Relaxed structures: SnGeO4

In SnGeO4, a fraction x of the Ge atoms was replaced by Si. Every composition used one cell of 12 atoms with 2 of these sites, and the atoms and the lattice relaxed.

SnGeO4 (Pmmm), relaxed in BLYP (SIESTA):
{"group": "Pmmm", "cell": {"a": 3.16, "b": 6.748, "c": 6.797}, "sites": [["Ge", "1a", 0, 0, 0], ["Ge", "1d", 0.5, 0, 0.5], ["O", "2o", 0.5, 0.181, 0], ["O", "2p", 0.5, 0.2944, 0.5], ["O", "2q", 0, 0, 0.3107], ["O", "2r", 0, 0.5, 0.1946], ["Sn", "1f", 0.5, 0.5, 0], ["Sn", "1g", 0, 0.5, 0.5]]}

Sn2SiGeO8 (Pmmm), unstable to distortion according to a learned potential, relaxed in BLYP (SIESTA):
{"group": "Pmmm", "cell": {"a": 3.101, "b": 6.608, "c": 6.756}, "sites": [["Ge", "1a", 0, 0, 0], ["O", "2o", 0.5, 0.1816, 0], ["O", "2p", 0.5, 0.2822, 0.5], ["O", "2q", 0, 0, 0.3217], ["O", "2r", 0, 0.5, 0.1965], ["Si", "1d", 0.5, 0, 0.5], ["Sn", "1f", 0.5, 0.5, 0], ["Sn", "1g", 0, 0.5, 0.5]]}
